Relaxed structures: V2MoRu

One point defect at a time was put into V2MoRu: Mo vacancy; Ru vacancy; Mo-on-Ru antisite. The perfect cell has 32 atoms. Its lattice was held, and the atoms relaxed.

A neutral Mo vacancy in V2MoRu (Fm-3m), 32-atom cell, relaxed in r2SCAN (VASP):
{"group": "Fm-3m", "cell": {"a": 12.091}, "sites": [["Mo", "4a", 0, 0, 0], ["Mo", "24d", 0, 0.25, 0.25], ["Ru", "8c", 0.25, 0.25, 0.25], ["Ru", "24e", 0, 0, 0.2523], ["V", "32f", 0.1226, 0.1226, 0.3774], ["V", "32f", 0.1256, 0.1256, 0.1256]]}

A neutral Mo vacancy in V2MoRu (Fm-3m), 32-atom cell, relaxed in PBEsol (Quantum ESPRESSO):
{"group": "Fm-3m", "cell": {"a": 11.994}, "sites": [["Mo", "4a", 0, 0, 0], ["Mo", "24d", 0, 0.25, 0.25], ["Ru", "8c", 0.25, 0.25, 0.25], ["Ru", "24e", 0, 0, 0.2517], ["V", "32f", 0.1228, 0.1228, 0.3772], ["V", "32f", 0.1253, 0.1253, 0.1253]]}

A neutral Ru vacancy in V2MoRu (Fm-3m), 32-atom cell, relaxed in r2SCAN (VASP):
{"group": "Fm-3m", "cell": {"a": 12.091}, "sites": [["Mo", "8c", 0.25, 0.25, 0.25], ["Mo", "24e", 0, 0, 0.2495], ["Ru", "4b", 0, 0, 0.5], ["Ru", "24d", 0, 0.25, 0.25], ["V", "32f", 0.1231, 0.1231, 0.1231], ["V", "32f", 0.1254, 0.1254, 0.3746]]}

A neutral Ru vacancy in V2MoRu (Fm-3m), 32-atom cell, relaxed in PBEsol (Quantum ESPRESSO):
{"group": "Fm-3m", "cell": {"a": 11.994}, "sites": [["Mo", "8c", 0.25, 0.25, 0.25], ["Mo", "24e", 0, 0, 0.2495], ["Ru", "4b", 0, 0, 0.5], ["Ru", "24d", 0, 0.25, 0.25], ["V", "32f", 0.1232, 0.1232, 0.1232], ["V", "32f", 0.1252, 0.1252, 0.3748]]}

A neutral Mo-on-Ru antisite in V2MoRu (Fm-3m), 32-atom cell, relaxed in r2SCAN (VASP):
{"group": "Fm-3m", "cell": {"a": 12.091}, "sites": [["Mo", "4a", 0, 0, 0], ["Mo", "8c", 0.25, 0.25, 0.25], ["Mo", "24e", 0, 0, 0.2514], ["Ru", "4b", 0, 0, 0.5], ["Ru", "24d", 0, 0.25, 0.25], ["V", "32f", 0.1249, 0.1249, 0.3751], ["V", "32f", 0.1252, 0.1252, 0.1252]]}

A neutral Mo-on-Ru antisite in V2MoRu (Fm-3m), 32-atom cell, relaxed in PBEsol (Quantum ESPRESSO):
{"group": "Fm-3m", "cell": {"a": 11.994}, "sites": [["Mo", "4a", 0, 0, 0], ["Mo", "8c", 0.25, 0.25, 0.25], ["Mo", "24e", 0, 0, 0.2514], ["Ru", "4b", 0, 0, 0.5], ["Ru", "24d", 0, 0.25, 0.25], ["V", "32f", 0.1248, 0.1248, 0.3752], ["V", "32f", 0.1251, 0.1251, 0.1251]]}
